Relaxed structures: YIr2

The amount of Ta in YIr2 was varied, by putting it in place of one Y atom in cells of 36 and 12 atoms. In each cell the atoms and the lattice relaxed.

YIr2 (P63/mmc), relaxed in r2SCAN (our DFT code):
{"group": "P6_3/mmc", "cell": {"a": 5.332, "c": 8.679}, "sites": [["Ir", "2a", 0, 0, 0], ["Ir", "6h", 0.1698, 0.3395, 0.75], ["Y", "4f", "1/3", "2/3", 0.0677]]}

YIr2 (P63/mmc), relaxed in PBEsol (our DFT code):
{"group": "P6_3/mmc", "cell": {"a": 5.301, "c": 8.617}, "sites": [["Ir", "2a", 0, 0, 0], ["Ir", "6h", 0.1697, 0.3394, 0.75], ["Y", "4f", "1/3", "2/3", 0.0674]]}

YIr2 (P63/mmc), relaxed in LDA (VASP):
{"group": "P6_3/mmc", "cell": {"a": 5.28, "c": 8.575}, "sites": [["Ir", "2a", 0, 0, 0], ["Ir", "6h", 0.1698, 0.3397, 0.75], ["Y", "4f", "1/3", "2/3", 0.0675]]}

YIr2 (P63/mmc), relaxed in r2SCAN+SOC (our DFT code):
{"group": "P6_3/mmc", "cell": {"a": 5.332, "c": 8.681}, "sites": [["Ir", "2a", 0, 0, 0], ["Ir", "6h", 0.1697, 0.3394, 0.75], ["Y", "4f", "1/3", "2/3", 0.0676]]}

YIr2 (P63/mmc), relaxed in HSE06 (our DFT code):
{"group": "P6_3/mmc", "cell": {"a": 5.308, "c": 8.664}, "sites": [["Ir", "2a", 0, 0, 0], ["Ir", "6h", 0.1699, 0.3399, 0.75], ["Y", "4f", "1/3", "2/3", 0.0687]]}

YIr2 (P63/mmc), relaxed in HSE12 (our DFT code):
{"group": "P6_3/mmc", "cell": {"a": 5.3, "c": 8.663}, "sites": [["Ir", "2a", 0, 0, 0], ["Ir", "6h", 0.1701, 0.3402, 0.75], ["Y", "4f", "1/3", "2/3", 0.0692]]}

Ta substituting for Y in YIr2 (P63/mmc), 8.33% Ta, relaxed in r2SCAN (our DFT code):
{"group": "P31m", "cell": {"a": 9.207, "c": 8.654}, "sites": [["Ir", "3c", 0, 0.4966, 0.2518], ["Ir", "3c", 0, 0.67, 0.5], ["Ir", "3c", 0, 0.672, 0.9991], ["Ir", "3c", 0, 0.8378, 0.7551], ["Ir", "6d", 0.1602, 0.3263, 0.245], ["Ir", "6d", 0.1704, 0.6673, 0.7488], ["Ta", "1a", 0, 0, 0.0829], ["Y", "1a", 0, 0, 0.4361], ["Y", "2b", "1/3", "2/3", 0.0689], ["Y", "2b", "1/3", "2/3", 0.4306], ["Y", "3c", 0, 0.3301, 0.9333], ["Y", "3c", 0, 0.3341, 0.567]]}

Ta substituting for Y in YIr2 (P63/mmc), 8.33% Ta, relaxed in PBEsol (our DFT code):
{"group": "P31m", "cell": {"a": 9.156, "c": 8.591}, "sites": [["Ir", "3c", 0, 0.4966, 0.2515], ["Ir", "3c", 0, 0.6697, 0.5], ["Ir", "3c", 0, 0.6718, 0.9993], ["Ir", "3c", 0, 0.8377, 0.7549], ["Ir", "6d", 0.1604, 0.3269, 0.2455], ["Ir", "6d", 0.1703, 0.6673, 0.749], ["Ta", "1a", 0, 0, 0.0801], ["Y", "1a", 0, 0, 0.4354], ["Y", "2b", "1/3", "2/3", 0.0685], ["Y", "2b", "1/3", "2/3", 0.4313], ["Y", "3c", 0, 0.3307, 0.9334], ["Y", "3c", 0, 0.3339, 0.5669]]}

Ta substituting for Y in YIr2 (P63/mmc), 8.33% Ta, relaxed in HSE06 (our DFT code):
{"group": "P31m", "cell": {"a": 9.168, "c": 8.637}, "sites": [["Ir", "3c", 0, 0.1619, 0.2447], ["Ir", "3c", 0, 0.328, 0.001], ["Ir", "3c", 0, 0.3298, 0.5], ["Ir", "3c", 0, 0.5036, 0.7476], ["Ir", "6d", 0.1596, 0.8341, 0.7556], ["Ir", "6d", 0.1708, 0.5032, 0.2515], ["Ta", "1a", 0, 0, 0.9139], ["Y", "1a", 0, 0, 0.5635], ["Y", "2b", "1/3", "2/3", 0.5705], ["Y", "2b", "1/3", "2/3", 0.9294], ["Y", "3c", 0, 0.6656, 0.4324], ["Y", "3c", 0, 0.6693, 0.0676]]}

Ta substituting for Y in YIr2 (P63/mmc), 8.33% Ta, relaxed in HSE12 (our DFT code):
{"group": "P31m", "cell": {"a": 9.156, "c": 8.634}, "sites": [["Ir", "3c", 0, 0.4962, 0.7474], ["Ir", "3c", 0, 0.6704, 0.5], ["Ir", "3c", 0, 0.6723, 0.0011], ["Ir", "3c", 0, 0.8382, 0.2447], ["Ir", "6d", 0.1593, 0.3251, 0.7559], ["Ir", "6d", 0.171, 0.6677, 0.2516], ["Ta", "1a", 0, 0, 0.9124], ["Y", "1a", 0, 0, 0.5634], ["Y", "2b", "1/3", "2/3", 0.5712], ["Y", "2b", "1/3", "2/3", 0.9284], ["Y", "3c", 0, 0.331, 0.068], ["Y", "3c", 0, 0.3346, 0.4321]]}

Ta substituting for Y in YIr2 (P63/mmc), 25% Ta, relaxed in r2SCAN (our DFT code):
12
Lattice="5.273 0 0 -2.6365 4.5666 0 0 0 8.6637" pbc="T T T"
Ta -0.014 3.05 0.838
Ir 3.812 0.585 2.086
Ir 1.211 0.969 2.086
Ir 2.844 3.029 2.086
Y -0.014 3.05 3.807
Ir 5.259 0.005 4.339
Y 2.622 1.528 4.896
Ir -0.045 1.567 6.526
Ir -1.283 3.817 6.526
Ir 1.285 3.765 6.526
Y 2.622 1.528 8.114
Ir 5.259 0.005 8.634

Ta substituting for Y in YIr2 (P63/mmc), 25% Ta, relaxed in PBEsol (our DFT code):
12
Lattice="5.2475 0 0 -2.6237 4.5445 0 0 0 8.5845" pbc="T T T"
Ta -0.014 3.035 0.798
Ir 3.808 0.613 2.075
Ir 1.225 0.936 2.075
Ir 2.796 3.011 2.075
Y -0.014 3.035 3.766
Ir 5.233 0.005 4.298
Y 2.609 1.52 4.855
Ir -0.041 1.558 6.468
Ir 1.278 3.75 6.468
Ir -1.28 3.797 6.468
Y 2.609 1.52 8.036
Ir 5.233 0.005 8.563

Ta substituting for Y in YIr2 (P63/mmc), 25% Ta, relaxed in LDA (VASP):
12
Lattice="5.2281 0 0 -2.614 4.5277 0 0 0 8.5488" pbc="T T T"
Ta -0.014 3.024 0.798
Ir 3.788 0.605 2.068
Ir 1.218 0.94 2.068
Ir 2.794 2.999 2.068
Y -0.014 3.024 3.754
Ir 5.214 0.005 4.278
Y 2.6 1.515 4.835
Ir -0.044 1.553 6.439
Ir 1.274 3.734 6.439
Ir -1.273 3.785 6.439
Y 2.6 1.515 8.001
Ir 5.214 0.005 8.527

Ta substituting for Y in YIr2 (P63/mmc), 25% Ta, relaxed in r2SCAN+SOC (our DFT code):
12
Lattice="5.2725 0 0 -2.6362 4.5661 0 0 0 8.6612" pbc="T T T"
Ta -0.014 3.049 0.821
Ir 3.811 0.581 2.086
Ir 1.208 0.971 2.086
Ir 2.847 3.03 2.086
Y -0.014 3.049 3.806
Ir 5.258 0.005 4.339
Y 2.622 1.527 4.895
Ir -0.042 1.565 6.528
Ir -1.286 3.816 6.528
Ir 1.285 3.768 6.528
Y 2.622 1.527 8.113
Ir 5.258 0.005 8.632

Ta substituting for Y in YIr2 (P63/mmc), 25% Ta, relaxed in HSE06 (our DFT code):
12
Lattice="5.2537 0 0 -2.6268 4.5498 0 0 0 8.6431" pbc="T T T"
Ta -0.014 3.039 0.862
Ir 3.796 0.585 2.079
Ir 1.209 0.965 2.079
Ir 2.832 3.016 2.079
Y -0.014 3.039 3.797
Ir 5.239 0.005 4.327
Y 2.613 1.522 4.889
Ir -0.045 1.563 6.505
Ir 1.278 3.75 6.505
Ir -1.277 3.802 6.505
Y 2.613 1.522 8.088
Ir 5.239 0.005 8.614

Ta substituting for Y in YIr2 (P63/mmc), 25% Ta, relaxed in HSE12 (our DFT code):
12
Lattice="5.247 0 0 -2.6235 4.5441 0 0 0 8.6392" pbc="T T T"
Ta -0.014 3.035 0.872
Ir 3.79 0.584 2.077
Ir 1.208 0.965 2.077
Ir 2.829 3.011 2.077
Y -0.014 3.035 3.794
Ir 5.233 0.005 4.324
Y 2.609 1.52 4.889
Ir -0.044 1.563 6.501
Ir 1.275 3.745 6.501
Ir -1.274 3.796 6.501
Y 2.609 1.52 8.082
Ir 5.233 0.005 8.609
